Co3Pt3Ni (R3m)

The starting structure is that of Co (Fm-3m), with 1/7 of the Co replaced by Ni and 3/7 of the Co replaced by Pt in one ordered arrangement.

Method
Structure relaxed by PBEsol in a DFT program. Relaxed separately: the machine-learned potential MACE-MPA-0 and r2SCAN.

Computing times, on virtual CPUs of a shared AMD EPYC server
Method | k-points | One run
PBEsol | 15×15×15 | 2.5 min on 4 CPUs
r2SCAN | 15×15×15 | 63 s on 8 CPUs
MACE-MPA-0 | n/a | under 1 s on 1 CPU
PBEsol+DMFT (w2dynamics) | 14×14×14 | not given
One run is the wall time to compute the 7-atom cell from scratch, at fixed geometry with those k-points, plus any analysis of its bands, orbitals and charges, which differs between methods. DMFT's k-points and times are for primitive cells, which can have fewer atoms, and one run covers its bands and all the iterations of its loop.

The density of states is a broadened average over interpolated bands, and can be 20% or more from the value at the Fermi level itself. The spins were started parallel, and another order may lie lower.

Structure
The crystal is trigonal (R3m). Its primitive cell in extended XYZ format, in Å:
7
Lattice="-2.6454 0 0 1.3227 -2.291 0 1.3227 0.7637 14.7439" pbc="T T T"
Co 0 -1.527 14.648
Co 1.323 -0.764 10.347
Co 0 -1.527 8.473
Ni 0 0 6.569
Pt 0 0 12.511
Pt -1.323 -0.764 4.437
Pt 0 -1.527 1.99

Properties
Property | PBEsol | MACE-MPA-0 | r2SCAN
Formation energy (eV/atom) | 0.026 | −0.002 | −0.015
Spin moment per atom (μB) | 0.97 | n/a | 1.07
Volume per atom (Å³) | 12.77 | 13.40 | 13.05
Bulk modulus (GPa) | n/a | 227 | n/a
Density of states at E_F (states/eV per atom) | 1.05 | n/a | 0.93
Highest phonon at Γ (cm⁻¹) | 293 | 245 | n/a

It has no band gap in PBEsol, and the states at the Fermi level are mainly Co d, Pt d and Ni d. Dynamical mean-field theory (PBEsol+DMFT in w2dynamics; U = 7.3 eV and J = 0.88 eV on Co d; U = 8.5 eV and J = 0.93 eV on Ni d) describes the paramagnet at 600 K. Such results depend on U and J. The paramagnet is a metal whose quasiparticles are damped, so its mass enhancement is rough. It has a mass enhancement of 2.7 and unscreened d moments of up to 1.3 μB.

Stability
At 0 K, PBEsol finds no imaginary vibration at the zone centre. In PBEsol it is unstable against its elements.